Relaxed structures: LaScO3

In LaScO3, every La atom was replaced by In, Lu or Bi. Each began in the structure of LaScO3, and the atoms and the lattice relaxed within its symmetry.

InScO3 (P3m1), relaxed in LDA (VASP):
{"group": "P3m1", "cell": {"a": 3.346, "c": 5.849}, "sites": [["In", "1b", "1/3", "2/3", 0.7775], ["O", "1a", 0, 0, 0.6357], ["O", "1b", "1/3", "2/3", 0.3306], ["O", "1c", "2/3", "1/3", 0.9994], ["Sc", "1a", 0, 0, 0.2568]]}

LuScO3 (P3m1), relaxed in LDA (VASP):
{"group": "P3m1", "cell": {"a": 3.428, "c": 5.506}, "sites": [["Lu", "1b", "1/3", "2/3", 0.7629], ["O", "1a", 0, 0, 0.637], ["O", "1b", "1/3", "2/3", 0.3422], ["O", "1c", "2/3", "1/3", 0.9982], ["Sc", "1a", 0, 0, 0.2598]]}

BiScO3 (P3m1), unstable to distortion according to a learned potential, relaxed in LDA (VASP):
{"group": "P3m1", "cell": {"a": 3.543, "c": 5.867}, "sites": [["Bi", "1b", "1/3", "2/3", 0.7703], ["O", "1a", 0, 0, 0.6125], ["O", "1b", "1/3", "2/3", 0.3333], ["O", "1c", "2/3", "1/3", 0.0237], ["Sc", "1a", 0, 0, 0.2602]]}

InScO3 (P3m1), held on the lattice of LaScO3, relaxed in LDA (VASP):
{"group": "P3m1", "cell": {"a": 3.656, "c": 5.685}, "sites": [["In", "1b", "1/3", "2/3", 0.782], ["O", "1a", 0, 0, 0.6412], ["O", "1b", "1/3", "2/3", 0.3183], ["O", "1c", "2/3", "1/3", 0.9806], ["Sc", "1a", 0, 0, 0.2778]]}
